Relaxed structures: C5H2BrI2N

In C5H2BrI2N, every H atom was replaced by F or Cl. Each began in the structure of C5H2BrI2N, and the atoms and the lattice relaxed within its symmetry.

C5H2BrI2N (P21/c), relaxed in rVV10 (our DFT code):
{"group": "P2_1/c", "cell": {"a": 6.89, "b": 12.139, "c": 11.707, "beta": 125.98}, "sites": [["Br", "4e", 0.1873, 0.2371, 0.9377], ["C", "4e", 0.1206, 0.0037, 0.8707], ["C", "4e", 0.1582, 0.608, 0.4081], ["C", "4e", 0.2284, 0.0831, 0.9786], ["C", "4e", 0.3694, 0.047, 0.1195], ["C", "4e", 0.3962, 0.5662, 0.646], ["H", "4e", 0.0776, 0.6722, 0.3275], ["H", "4e", 0.4954, 0.0971, 0.7458], ["I", "4e", 0.0982, 0.5454, 0.848], ["I", "4e", 0.4586, 0.659, 0.2083], ["N", "4e", 0.2932, 0.642, 0.5429]]}

C5H2BrI2N (P21/c), relaxed in vdW-DF3-opt1 (Quantum ESPRESSO):
{"group": "P2_1/c", "cell": {"a": 6.767, "b": 12.042, "c": 11.562, "beta": 125.75}, "sites": [["Br", "4e", 0.1884, 0.2363, 0.9385], ["C", "4e", 0.1209, 0.0025, 0.8709], ["C", "4e", 0.1588, 0.6101, 0.4088], ["C", "4e", 0.2296, 0.0825, 0.9796], ["C", "4e", 0.372, 0.0464, 0.1219], ["C", "4e", 0.399, 0.5675, 0.6488], ["H", "4e", 0.0773, 0.6751, 0.3273], ["H", "4e", 0.4911, 0.0987, 0.7414], ["I", "4e", 0.098, 0.5451, 0.8478], ["I", "4e", 0.4573, 0.6601, 0.207], ["N", "4e", 0.295, 0.6437, 0.5449]]}

C5H2BrI2N (P21/c), relaxed in r2SCAN+D3(BJ) (our DFT code):
{"group": "P2_1/c", "cell": {"a": 6.949, "b": 12.14, "c": 11.825, "beta": 125.93}, "sites": [["Br", "4e", 0.1885, 0.2368, 0.9397], ["C", "4e", 0.1226, 0.0065, 0.8725], ["C", "4e", 0.1595, 0.6048, 0.4088], ["C", "4e", 0.2287, 0.0852, 0.9791], ["C", "4e", 0.3672, 0.0484, 0.1176], ["C", "4e", 0.3928, 0.5644, 0.6425], ["H", "4e", 0.0801, 0.6679, 0.3289], ["H", "4e", 0.4992, 0.5954, 0.7488], ["I", "4e", 0.0905, 0.5479, 0.8404], ["I", "4e", 0.4642, 0.6574, 0.2129], ["N", "4e", 0.2916, 0.639, 0.5408]]}

C5H2BrI2N (P21/c), relaxed in HSE06+D3(BJ) (our DFT code):
{"group": "P2_1/c", "cell": {"a": 6.91, "b": 12.078, "c": 11.72, "beta": 126.04}, "sites": [["Br", "4e", 0.1886, 0.2365, 0.9396], ["C", "4e", 0.1212, 0.0061, 0.8713], ["C", "4e", 0.1586, 0.6054, 0.4081], ["C", "4e", 0.2284, 0.0849, 0.9788], ["C", "4e", 0.3681, 0.0481, 0.1184], ["C", "4e", 0.3937, 0.565, 0.6434], ["H", "4e", 0.0785, 0.669, 0.3275], ["H", "4e", 0.4989, 0.0962, 0.7493], ["I", "4e", 0.0927, 0.5479, 0.8424], ["I", "4e", 0.463, 0.6575, 0.212], ["N", "4e", 0.2916, 0.6396, 0.541]]}

C5H2BrI2N (P21/c), relaxed in LDA (CP2K):
{"group": "P2_1/c", "cell": {"a": 6.731, "b": 11.939, "c": 11.427, "beta": 126.07}, "sites": [["Br", "4e", 0.3167, 0.2335, 0.0655], ["C", "4e", 0.0989, 0.5693, 0.3491], ["C", "4e", 0.1285, 0.0443, 0.878], ["C", "4e", 0.2722, 0.0791, 0.0218], ["C", "4e", 0.3401, 0.614, 0.5909], ["C", "4e", 0.38, 0.5018, 0.6301], ["H", "4e", 0.0128, 0.0999, 0.2626], ["H", "4e", 0.4216, 0.6802, 0.673], ["I", "4e", 0.0423, 0.6615, 0.7934], ["I", "4e", 0.3978, 0.5408, 0.1476], ["N", "4e", 0.2022, 0.6462, 0.4531]]}

C5F2BrI2N (P21/c), relaxed in r2SCAN+D3(BJ) (our DFT code):
{"group": "P2_1/c", "cell": {"a": 7.2, "b": 13.275, "c": 10.74, "beta": 120.59}, "sites": [["Br", "4e", 0.1998, 0.2168, 0.9283], ["C", "4e", 0.121, 0.0064, 0.883], ["C", "4e", 0.1573, 0.5916, 0.4361], ["C", "4e", 0.2426, 0.0816, 0.9839], ["C", "4e", 0.3951, 0.0553, 0.127], ["C", "4e", 0.4165, 0.5469, 0.6595], ["F", "4e", 0.04, 0.6665, 0.3503], ["F", "4e", 0.4376, 0.0775, 0.7088], ["I", "4e", 0.0989, 0.5338, 0.8356], ["I", "4e", 0.4238, 0.6616, 0.2143], ["N", "4e", 0.3005, 0.6185, 0.5686]]}

C5F2BrI2N (P21/c), relaxed in HSE06+D3(BJ) (our DFT code):
{"group": "P2_1/c", "cell": {"a": 7.224, "b": 13.262, "c": 10.731, "beta": 121.25}, "sites": [["Br", "4e", 0.2015, 0.2151, 0.9308], ["C", "4e", 0.1248, 0.0052, 0.8844], ["C", "4e", 0.1622, 0.5928, 0.4375], ["C", "4e", 0.2446, 0.0803, 0.9866], ["C", "4e", 0.3961, 0.0544, 0.1311], ["C", "4e", 0.4182, 0.5477, 0.6641], ["F", "4e", 0.0486, 0.6676, 0.3504], ["F", "4e", 0.4385, 0.078, 0.703], ["I", "4e", 0.0947, 0.5331, 0.835], ["I", "4e", 0.4259, 0.6611, 0.2099], ["N", "4e", 0.3042, 0.6192, 0.5715]]}

C5F2BrI2N (P21/c), relaxed in LDA (CP2K):
{"group": "P2_1/c", "cell": {"a": 6.923, "b": 12.923, "c": 10.454, "beta": 120.48}, "sites": [["Br", "4e", 0.2045, 0.218, 0.9338], ["C", "4e", 0.1226, 0.0024, 0.8837], ["C", "4e", 0.1572, 0.5982, 0.4358], ["C", "4e", 0.246, 0.0785, 0.9887], ["C", "4e", 0.3993, 0.0508, 0.1351], ["C", "4e", 0.4206, 0.5537, 0.6678], ["F", "4e", 0.0365, 0.6746, 0.3454], ["F", "4e", 0.4316, 0.0855, 0.6961], ["I", "4e", 0.1008, 0.5343, 0.8417], ["I", "4e", 0.4208, 0.6628, 0.2027], ["N", "4e", 0.3021, 0.6264, 0.5721]]}

C5Cl2BrI2N (P21/c), relaxed in vdW-DF3-opt1 (Quantum ESPRESSO):
{"group": "P2_1/c", "cell": {"a": 7.768, "b": 13.275, "c": 9.515, "beta": 109.02}, "sites": [["Br", "4e", 0.3205, 0.1605, 0.1009], ["C", "4e", 0.0855, 0.5687, 0.3054], ["C", "4e", 0.1285, 0.0282, 0.8658], ["C", "4e", 0.2536, 0.0334, 0.0111], ["C", "4e", 0.2727, 0.6469, 0.5149], ["C", "4e", 0.3291, 0.5549, 0.589], ["Cl", "4e", 0.0593, 0.0847, 0.375], ["Cl", "4e", 0.355, 0.7395, 0.098], ["I", "4e", 0.0088, 0.1579, 0.7475], ["I", "4e", 0.4903, 0.0512, 0.692], ["N", "4e", 0.1541, 0.6527, 0.3781]]}

C5Cl2BrI2N (P21/c), relaxed in r2SCAN+D3(BJ) (our DFT code):
{"group": "P2_1/c", "cell": {"a": 8.008, "b": 13.519, "c": 9.629, "beta": 109.63}, "sites": [["Br", "4e", 0.3244, 0.1562, 0.1024], ["C", "4e", 0.0886, 0.5665, 0.3094], ["C", "4e", 0.132, 0.0281, 0.8695], ["C", "4e", 0.2556, 0.0325, 0.0129], ["C", "4e", 0.2713, 0.6438, 0.515], ["C", "4e", 0.3284, 0.5543, 0.5893], ["Cl", "4e", 0.0554, 0.0822, 0.368], ["Cl", "4e", 0.3495, 0.7443, 0.0955], ["I", "4e", 0.0163, 0.1546, 0.7524], ["I", "4e", 0.4929, 0.0523, 0.6952], ["N", "4e", 0.1552, 0.6488, 0.3803]]}

C5Cl2BrI2N (P21/c), relaxed in HSE06+D3(BJ) (our DFT code):
{"group": "P2_1/c", "cell": {"a": 7.915, "b": 13.449, "c": 9.606, "beta": 109.57}, "sites": [["Br", "4e", 0.3209, 0.1565, 0.1029], ["C", "4e", 0.0913, 0.5668, 0.3084], ["C", "4e", 0.1333, 0.0281, 0.869], ["C", "4e", 0.2554, 0.0328, 0.0131], ["C", "4e", 0.2735, 0.6439, 0.5151], ["C", "4e", 0.3287, 0.5541, 0.5898], ["Cl", "4e", 0.0516, 0.0825, 0.369], ["Cl", "4e", 0.3529, 0.7444, 0.0958], ["I", "4e", 0.0169, 0.1544, 0.752], ["I", "4e", 0.4951, 0.0517, 0.6943], ["N", "4e", 0.1585, 0.649, 0.3798]]}

C5Cl2BrI2N (P21/c), relaxed in LDA (CP2K):
{"group": "P2_1/c", "cell": {"a": 7.687, "b": 13.084, "c": 9.458, "beta": 109.46}, "sites": [["Br", "4e", 0.3125, 0.1629, 0.1002], ["C", "4e", 0.0886, 0.5701, 0.303], ["C", "4e", 0.1275, 0.0275, 0.8639], ["C", "4e", 0.2513, 0.0338, 0.01], ["C", "4e", 0.2765, 0.6475, 0.516], ["C", "4e", 0.3297, 0.5542, 0.5889], ["Cl", "4e", 0.0502, 0.087, 0.3793], ["Cl", "4e", 0.3602, 0.7394, 0.1017], ["I", "4e", 0.0017, 0.1584, 0.7446], ["I", "4e", 0.4877, 0.0481, 0.6897], ["N", "4e", 0.1592, 0.654, 0.3779]]}

C5F2BrI2N (P21/c), held on the lattice of C5H2BrI2N, relaxed in rVV10 (our DFT code):
{"group": "P2_1/c", "cell": {"a": 6.889, "b": 12.139, "c": 11.707, "beta": 125.97}, "sites": [["Br", "4e", 0.2458, 0.2384, 0.9655], ["C", "4e", 0.0855, 0.015, 0.8798], ["C", "4e", 0.1011, 0.5968, 0.4127], ["C", "4e", 0.253, 0.0843, 0.9922], ["C", "4e", 0.4271, 0.0389, 0.1258], ["C", "4e", 0.4288, 0.5755, 0.6362], ["F", "4e", 0.067, 0.1671, 0.1845], ["F", "4e", 0.3951, 0.1242, 0.7424], ["I", "4e", 0.1723, 0.5668, 0.8305], ["I", "4e", 0.3332, 0.6338, 0.1943], ["N", "4e", 0.2688, 0.6424, 0.5348]]}

C5F2BrI2N (P21/c), held on the lattice of C5H2BrI2N, relaxed in r2SCAN+D3(BJ) (our DFT code):
{"group": "P2_1/c", "cell": {"a": 6.946, "b": 12.133, "c": 11.82, "beta": 125.89}, "sites": [["Br", "4e", 0.2472, 0.2392, 0.9915], ["C", "4e", 0.0777, 0.0247, 0.8793], ["C", "4e", 0.0879, 0.5892, 0.3956], ["C", "4e", 0.2496, 0.0853, 0.9977], ["C", "4e", 0.4183, 0.5843, 0.6146], ["C", "4e", 0.4235, 0.0303, 0.1211], ["F", "4e", 0.0818, 0.1509, 0.2076], ["F", "4e", 0.4097, 0.1411, 0.7769], ["I", "4e", 0.1794, 0.5928, 0.8145], ["I", "4e", 0.3231, 0.6082, 0.1922], ["N", "4e", 0.2542, 0.6432, 0.5074]]}

C5F2BrI2N (P21/c), held on the lattice of C5H2BrI2N, relaxed in HSE06+D3(BJ) (our DFT code):
{"group": "P2_1/c", "cell": {"a": 6.911, "b": 12.054, "c": 11.715, "beta": 125.97}, "sites": [["Br", "4e", 0.2464, 0.2379, 0.9816], ["C", "4e", 0.0809, 0.02, 0.8798], ["C", "4e", 0.0937, 0.5936, 0.4028], ["C", "4e", 0.2514, 0.0842, 0.9959], ["C", "4e", 0.424, 0.5821, 0.6238], ["C", "4e", 0.4263, 0.0329, 0.1234], ["F", "4e", 0.0734, 0.1584, 0.1972], ["F", "4e", 0.404, 0.1354, 0.7635], ["I", "4e", 0.1769, 0.582, 0.8191], ["I", "4e", 0.3247, 0.6173, 0.1937], ["N", "4e", 0.2613, 0.644, 0.5188]]}

C5F2BrI2N (P21/c), held on the lattice of C5H2BrI2N, relaxed in LDA (CP2K):
{"group": "P2_1/c", "cell": {"a": 6.728, "b": 11.938, "c": 11.432, "beta": 126.05}, "sites": [["Br", "4e", 0.2513, 0.2325, 0.948], ["C", "4e", 0.0991, 0.0051, 0.8814], ["C", "4e", 0.1105, 0.604, 0.4257], ["C", "4e", 0.2593, 0.0806, 0.9902], ["C", "4e", 0.4248, 0.0436, 0.1321], ["C", "4e", 0.425, 0.5691, 0.6567], ["F", "4e", 0.0492, 0.1795, 0.1676], ["F", "4e", 0.4105, 0.1093, 0.7117], ["I", "4e", 0.1421, 0.5467, 0.8389], ["I", "4e", 0.3607, 0.6535, 0.1963], ["N", "4e", 0.2692, 0.6411, 0.5576]]}
